Relaxed structures: Sn2AsBr

Sheets with different numbers of (010) layers were taken from layered Sn2AsBr, stacked as in the bulk. Indices refer to the conventional cell of the ordered crystal (Pmn21). Each sheet stands free in vacuum, and its atoms and in-plane lattice relaxed.

A sheet of Sn2AsBr (Pmn21), 1 layer, relaxed in rev-vdW-DF2 (Quantum ESPRESSO):
8
Lattice="4.9035 0 0 0 4.1706 0 0 0 22.1748" pbc="T T F"
Br 0.046 0 6.46
Sn 1.654 2.085 7.668
Sn 3.195 0 9.669
As 0.008 2.085 9.891
As 2.46 0 12.283
Sn 0.743 2.085 12.505
Sn 4.106 0 14.507
Br 2.497 2.085 15.715

A sheet of Sn2AsBr (Pmn21), 2 layers, relaxed in rev-vdW-DF2 (Quantum ESPRESSO):
16
Lattice="4.8996 0 0 0 4.1762 0 0 0 33.6914" pbc="T T F"
Br 0.04 0 6.468
Sn 1.645 2.088 7.676
Sn 3.179 0 9.681
As 4.895 2.088 9.898
As 2.467 0 12.3
Sn 0.75 2.088 12.505
Sn 4.153 0 14.523
Br 2.47 2.088 15.686
Br 0.02 0 18.006
Sn 1.703 2.088 19.168
Sn 3.2 0 21.186
As 0.017 2.088 21.391
As 2.446 0 23.794
Sn 0.729 2.088 24.01
Sn 4.094 0 26.015
Br 2.49 2.088 27.223
